Relaxed structures: Cd2Hg2Se3Te

In Cd2Hg2Se3Te, every Cd atom was replaced by Mg, Zn or Pb. Each began in the structure of Cd2Hg2Se3Te, and the atoms and the lattice relaxed within its symmetry.

Cd2Hg2Se3Te (P3m1), relaxed in LDA (GPAW):
{"group": "P3m1", "cell": {"a": 4.334, "c": 14.179}, "sites": [["Cd", "1b", "1/3", "2/3", 0.5019], ["Cd", "1c", "2/3", "1/3", 0.2631], ["Hg", "1b", "1/3", "2/3", 0.9917], ["Hg", "1c", "2/3", "1/3", 0.7449], ["Se", "1b", "1/3", "2/3", 0.6858], ["Se", "1c", "2/3", "1/3", 0.446], ["Se", "1c", "2/3", "1/3", 0.9309], ["Te", "1b", "1/3", "2/3", 0.1875]]}

Cd2Hg2Se3Te (P3m1), relaxed in r2SCAN+rVV10 (our DFT code):
{"group": "P3m1", "cell": {"a": 4.4, "c": 14.403}, "sites": [["Cd", "1b", "1/3", "2/3", 0.5028], ["Cd", "1c", "2/3", "1/3", 0.2635], ["Hg", "1b", "1/3", "2/3", 0.9902], ["Hg", "1c", "2/3", "1/3", 0.7452], ["Se", "1b", "1/3", "2/3", 0.6868], ["Se", "1c", "2/3", "1/3", 0.4464], ["Se", "1c", "2/3", "1/3", 0.9306], ["Te", "1b", "1/3", "2/3", 0.1862]]}

Cd2Hg2Se3Te (P3m1), relaxed in N12-SX (VASP):
{"group": "P3m1", "cell": {"a": 4.432, "c": 14.451}, "sites": [["Cd", "1b", "1/3", "2/3", 0.502], ["Cd", "1c", "2/3", "1/3", 0.2613], ["Hg", "1b", "1/3", "2/3", 0.9923], ["Hg", "1c", "2/3", "1/3", 0.7461], ["Se", "1b", "1/3", "2/3", 0.6865], ["Se", "1c", "2/3", "1/3", 0.4454], ["Se", "1c", "2/3", "1/3", 0.9311], ["Te", "1b", "1/3", "2/3", 0.1869]]}

Mg2Hg2Se3Te (P3m1), relaxed in r2SCAN (our DFT code):
{"group": "P3m1", "cell": {"a": 4.383, "c": 14.243}, "sites": [["Hg", "1b", "1/3", "2/3", 0.994], ["Hg", "1c", "2/3", "1/3", 0.7427], ["Mg", "1b", "1/3", "2/3", 0.4985], ["Mg", "1c", "2/3", "1/3", 0.2665], ["Se", "1b", "1/3", "2/3", 0.6798], ["Se", "1c", "2/3", "1/3", 0.4471], ["Se", "1c", "2/3", "1/3", 0.9304], ["Te", "1b", "1/3", "2/3", 0.1928]]}

Mg2Hg2Se3Te (P3m1), relaxed in PBEsol (our DFT code):
{"group": "P3m1", "cell": {"a": 4.36, "c": 14.152}, "sites": [["Hg", "1b", "1/3", "2/3", 0.9927], ["Hg", "1c", "2/3", "1/3", 0.7425], ["Mg", "1b", "1/3", "2/3", 0.4989], ["Mg", "1c", "2/3", "1/3", 0.2664], ["Se", "1b", "1/3", "2/3", 0.6816], ["Se", "1c", "2/3", "1/3", 0.4479], ["Se", "1c", "2/3", "1/3", 0.9304], ["Te", "1b", "1/3", "2/3", 0.1913]]}

Mg2Hg2Se3Te (P3m1), relaxed in LDA (GPAW):
{"group": "P3m1", "cell": {"a": 4.311, "c": 14.005}, "sites": [["Hg", "1b", "1/3", "2/3", 0.9934], ["Hg", "1c", "2/3", "1/3", 0.7426], ["Mg", "1b", "1/3", "2/3", 0.4987], ["Mg", "1c", "2/3", "1/3", 0.2664], ["Se", "1b", "1/3", "2/3", 0.6811], ["Se", "1c", "2/3", "1/3", 0.4477], ["Se", "1c", "2/3", "1/3", 0.9304], ["Te", "1b", "1/3", "2/3", 0.1913]]}

Mg2Hg2Se3Te (P3m1), relaxed in r2SCAN+rVV10 (our DFT code):
{"group": "P3m1", "cell": {"a": 4.359, "c": 14.182}, "sites": [["Hg", "1b", "1/3", "2/3", 0.9937], ["Hg", "1c", "2/3", "1/3", 0.7429], ["Mg", "1b", "1/3", "2/3", 0.4986], ["Mg", "1c", "2/3", "1/3", 0.2666], ["Se", "1b", "1/3", "2/3", 0.6801], ["Se", "1c", "2/3", "1/3", 0.4473], ["Se", "1c", "2/3", "1/3", 0.9303], ["Te", "1b", "1/3", "2/3", 0.1922]]}

Mg2Hg2Se3Te (P3m1), relaxed in HSE06 (our DFT code):
{"group": "P3m1", "cell": {"a": 4.382, "c": 14.233}, "sites": [["Hg", "1b", "1/3", "2/3", 0.9936], ["Hg", "1c", "2/3", "1/3", 0.7427], ["Mg", "1b", "1/3", "2/3", 0.4987], ["Mg", "1c", "2/3", "1/3", 0.2662], ["Se", "1b", "1/3", "2/3", 0.6806], ["Se", "1c", "2/3", "1/3", 0.447], ["Se", "1c", "2/3", "1/3", 0.9306], ["Te", "1b", "1/3", "2/3", 0.1923]]}

Mg2Hg2Se3Te (P3m1), relaxed in N12-SX (VASP):
{"group": "P3m1", "cell": {"a": 4.38, "c": 14.236}, "sites": [["Hg", "1b", "1/3", "2/3", 0.9941], ["Hg", "1c", "2/3", "1/3", 0.7422], ["Mg", "1b", "1/3", "2/3", 0.4983], ["Mg", "1c", "2/3", "1/3", 0.2671], ["Se", "1b", "1/3", "2/3", 0.6796], ["Se", "1c", "2/3", "1/3", 0.4472], ["Se", "1c", "2/3", "1/3", 0.9303], ["Te", "1b", "1/3", "2/3", 0.1929]]}

Zn2Hg2Se3Te (P3m1), relaxed in PBEsol (our DFT code):
{"group": "P3m1", "cell": {"a": 4.225, "c": 13.927}, "sites": [["Hg", "1b", "1/3", "2/3", 0.0025], ["Hg", "1c", "2/3", "1/3", 0.7407], ["Se", "1b", "1/3", "2/3", 0.6695], ["Se", "1c", "2/3", "1/3", 0.4443], ["Se", "1c", "2/3", "1/3", 0.9295], ["Te", "1b", "1/3", "2/3", 0.2022], ["Zn", "1b", "1/3", "2/3", 0.4942], ["Zn", "1c", "2/3", "1/3", 0.2689]]}

Zn2Hg2Se3Te (P3m1), relaxed in LDA (GPAW):
{"group": "P3m1", "cell": {"a": 4.17, "c": 13.788}, "sites": [["Hg", "1b", "1/3", "2/3", 0.0039], ["Hg", "1c", "2/3", "1/3", 0.7409], ["Se", "1b", "1/3", "2/3", 0.6682], ["Se", "1c", "2/3", "1/3", 0.4439], ["Se", "1c", "2/3", "1/3", 0.9294], ["Te", "1b", "1/3", "2/3", 0.2029], ["Zn", "1b", "1/3", "2/3", 0.4936], ["Zn", "1c", "2/3", "1/3", 0.2689]]}

Zn2Hg2Se3Te (P3m1), relaxed in r2SCAN+rVV10 (our DFT code):
{"group": "P3m1", "cell": {"a": 4.225, "c": 13.987}, "sites": [["Hg", "1b", "1/3", "2/3", 0.0034], ["Hg", "1c", "2/3", "1/3", 0.7412], ["Se", "1b", "1/3", "2/3", 0.6685], ["Se", "1c", "2/3", "1/3", 0.4439], ["Se", "1c", "2/3", "1/3", 0.929], ["Te", "1b", "1/3", "2/3", 0.2023], ["Zn", "1b", "1/3", "2/3", 0.4942], ["Zn", "1c", "2/3", "1/3", 0.2692]]}

Zn2Hg2Se3Te (P3m1), relaxed in HSE06 (our DFT code):
{"group": "P3m1", "cell": {"a": 4.272, "c": 14.033}, "sites": [["Hg", "1b", "1/3", "2/3", 0.0012], ["Hg", "1c", "2/3", "1/3", 0.7408], ["Se", "1b", "1/3", "2/3", 0.6712], ["Se", "1c", "2/3", "1/3", 0.4442], ["Se", "1c", "2/3", "1/3", 0.9298], ["Te", "1b", "1/3", "2/3", 0.2011], ["Zn", "1b", "1/3", "2/3", 0.4952], ["Zn", "1c", "2/3", "1/3", 0.2682]]}

Zn2Hg2Se3Te (P3m1), relaxed in N12-SX (VASP):
{"group": "P3m1", "cell": {"a": 4.267, "c": 14.036}, "sites": [["Hg", "1b", "1/3", "2/3", 0.0021], ["Hg", "1c", "2/3", "1/3", 0.7409], ["Se", "1b", "1/3", "2/3", 0.6703], ["Se", "1c", "2/3", "1/3", 0.4439], ["Se", "1c", "2/3", "1/3", 0.9296], ["Te", "1b", "1/3", "2/3", 0.2016], ["Zn", "1b", "1/3", "2/3", 0.4949], ["Zn", "1c", "2/3", "1/3", 0.2683]]}

Pb2Hg2Se3Te (P3m1), unstable to distortion according to a learned potential, relaxed in r2SCAN (our DFT code):
{"group": "P3m1", "cell": {"a": 4.41, "c": 16.848}, "sites": [["Hg", "1b", "1/3", "2/3", 0.9738], ["Hg", "1c", "2/3", "1/3", 0.7642], ["Pb", "1b", "1/3", "2/3", 0.5242], ["Pb", "1c", "2/3", "1/3", 0.2489], ["Se", "1b", "1/3", "2/3", 0.7183], ["Se", "1c", "2/3", "1/3", 0.4417], ["Se", "1c", "2/3", "1/3", 0.9303], ["Te", "1b", "1/3", "2/3", 0.1503]]}

Pb2Hg2Se3Te (P3m1), unstable to distortion according to a learned potential, relaxed in PBEsol (our DFT code):
{"group": "P3m1", "cell": {"a": 4.379, "c": 16.531}, "sites": [["Hg", "1b", "1/3", "2/3", 0.9755], ["Hg", "1c", "2/3", "1/3", 0.7636], ["Pb", "1b", "1/3", "2/3", 0.5245], ["Pb", "1c", "2/3", "1/3", 0.2513], ["Se", "1b", "1/3", "2/3", 0.7159], ["Se", "1c", "2/3", "1/3", 0.4404], ["Se", "1c", "2/3", "1/3", 0.9294], ["Te", "1b", "1/3", "2/3", 0.1511]]}

Pb2Hg2Se3Te (P3m1), unstable to distortion according to a learned potential, relaxed in LDA (GPAW):
{"group": "P3m1", "cell": {"a": 4.325, "c": 16.32}, "sites": [["Hg", "1b", "1/3", "2/3", 0.977], ["Hg", "1c", "2/3", "1/3", 0.7635], ["Pb", "1b", "1/3", "2/3", 0.5247], ["Pb", "1c", "2/3", "1/3", 0.2521], ["Se", "1b", "1/3", "2/3", 0.7145], ["Se", "1c", "2/3", "1/3", 0.4397], ["Se", "1c", "2/3", "1/3", 0.9289], ["Te", "1b", "1/3", "2/3", 0.1513]]}

Pb2Hg2Se3Te (P3m1), unstable to distortion according to a learned potential, relaxed in r2SCAN+rVV10 (our DFT code):
{"group": "P3m1", "cell": {"a": 4.374, "c": 16.719}, "sites": [["Hg", "1b", "1/3", "2/3", 0.9748], ["Hg", "1c", "2/3", "1/3", 0.7646], ["Pb", "1b", "1/3", "2/3", 0.525], ["Pb", "1c", "2/3", "1/3", 0.2501], ["Se", "1b", "1/3", "2/3", 0.717], ["Se", "1c", "2/3", "1/3", 0.4407], ["Se", "1c", "2/3", "1/3", 0.9296], ["Te", "1b", "1/3", "2/3", 0.1499]]}

Pb2Hg2Se3Te (P3m1), unstable to distortion according to a learned potential, relaxed in HSE06 (our DFT code):
{"group": "P3m1", "cell": {"a": 4.407, "c": 16.923}, "sites": [["Hg", "1b", "1/3", "2/3", 0.9735], ["Hg", "1c", "2/3", "1/3", 0.7646], ["Pb", "1b", "1/3", "2/3", 0.5236], ["Pb", "1c", "2/3", "1/3", 0.2476], ["Se", "1b", "1/3", "2/3", 0.7194], ["Se", "1c", "2/3", "1/3", 0.442], ["Se", "1c", "2/3", "1/3", 0.9308], ["Te", "1b", "1/3", "2/3", 0.1502]]}

Pb2Hg2Se3Te (P3m1), unstable to distortion according to a learned potential, relaxed in N12-SX (VASP):
{"group": "P3m1", "cell": {"a": 4.406, "c": 17.037}, "sites": [["Hg", "1b", "1/3", "2/3", 0.9736], ["Hg", "1c", "2/3", "1/3", 0.7641], ["Pb", "1b", "1/3", "2/3", 0.5233], ["Pb", "1c", "2/3", "1/3", 0.2471], ["Se", "1b", "1/3", "2/3", 0.72], ["Se", "1c", "2/3", "1/3", 0.4426], ["Se", "1c", "2/3", "1/3", 0.9309], ["Te", "1b", "1/3", "2/3", 0.1502]]}

Zn2Hg2Se3Te (P3m1), held on the lattice of Cd2Hg2Se3Te, relaxed in r2SCAN (our DFT code):
{"group": "P3m1", "cell": {"a": 4.429, "c": 14.483}, "sites": [["Hg", "1b", "1/3", "2/3", 0.0006], ["Hg", "1c", "2/3", "1/3", 0.7397], ["Se", "1b", "1/3", "2/3", 0.6703], ["Se", "1c", "2/3", "1/3", 0.4435], ["Se", "1c", "2/3", "1/3", 0.9295], ["Te", "1b", "1/3", "2/3", 0.2027], ["Zn", "1b", "1/3", "2/3", 0.4965], ["Zn", "1c", "2/3", "1/3", 0.269]]}

Zn2Hg2Se3Te (P3m1), held on the lattice of Cd2Hg2Se3Te, relaxed in PBEsol (our DFT code):
{"group": "P3m1", "cell": {"a": 4.389, "c": 14.354}, "sites": [["Hg", "1b", "1/3", "2/3", 0.0003], ["Hg", "1c", "2/3", "1/3", 0.7398], ["Se", "1b", "1/3", "2/3", 0.6712], ["Se", "1c", "2/3", "1/3", 0.4437], ["Se", "1c", "2/3", "1/3", 0.9299], ["Te", "1b", "1/3", "2/3", 0.2022], ["Zn", "1b", "1/3", "2/3", 0.4963], ["Zn", "1c", "2/3", "1/3", 0.2684]]}

Zn2Hg2Se3Te (P3m1), held on the lattice of Cd2Hg2Se3Te, relaxed in LDA (GPAW):
{"group": "P3m1", "cell": {"a": 4.334, "c": 14.179}, "sites": [["Hg", "1b", "1/3", "2/3", 0.0014], ["Hg", "1c", "2/3", "1/3", 0.7398], ["Se", "1b", "1/3", "2/3", 0.6703], ["Se", "1c", "2/3", "1/3", 0.4434], ["Se", "1c", "2/3", "1/3", 0.93], ["Te", "1b", "1/3", "2/3", 0.2028], ["Zn", "1b", "1/3", "2/3", 0.4958], ["Zn", "1c", "2/3", "1/3", 0.2682]]}

Zn2Hg2Se3Te (P3m1), held on the lattice of Cd2Hg2Se3Te, relaxed in r2SCAN+rVV10 (our DFT code):
{"group": "P3m1", "cell": {"a": 4.4, "c": 14.402}, "sites": [["Hg", "1b", "1/3", "2/3", 0.0008], ["Hg", "1c", "2/3", "1/3", 0.7399], ["Se", "1b", "1/3", "2/3", 0.6703], ["Se", "1c", "2/3", "1/3", 0.4436], ["Se", "1c", "2/3", "1/3", 0.9295], ["Te", "1b", "1/3", "2/3", 0.2024], ["Zn", "1b", "1/3", "2/3", 0.4963], ["Zn", "1c", "2/3", "1/3", 0.2689]]}

Zn2Hg2Se3Te (P3m1), held on the lattice of Cd2Hg2Se3Te, relaxed in HSE06 (our DFT code):
{"group": "P3m1", "cell": {"a": 4.433, "c": 14.427}, "sites": [["Hg", "1b", "1/3", "2/3", 0.0001], ["Hg", "1c", "2/3", "1/3", 0.7407], ["Se", "1b", "1/3", "2/3", 0.6727], ["Se", "1c", "2/3", "1/3", 0.4433], ["Se", "1c", "2/3", "1/3", 0.9304], ["Te", "1b", "1/3", "2/3", 0.201], ["Zn", "1b", "1/3", "2/3", 0.4971], ["Zn", "1c", "2/3", "1/3", 0.2665]]}

Zn2Hg2Se3Te (P3m1), held on the lattice of Cd2Hg2Se3Te, relaxed in N12-SX (VASP):
{"group": "P3m1", "cell": {"a": 4.432, "c": 14.451}, "sites": [["Hg", "1b", "1/3", "2/3", 0.0009], ["Hg", "1c", "2/3", "1/3", 0.7408], ["Se", "1b", "1/3", "2/3", 0.6718], ["Se", "1c", "2/3", "1/3", 0.4429], ["Se", "1c", "2/3", "1/3", 0.9301], ["Te", "1b", "1/3", "2/3", 0.2013], ["Zn", "1b", "1/3", "2/3", 0.4971], ["Zn", "1c", "2/3", "1/3", 0.2668]]}
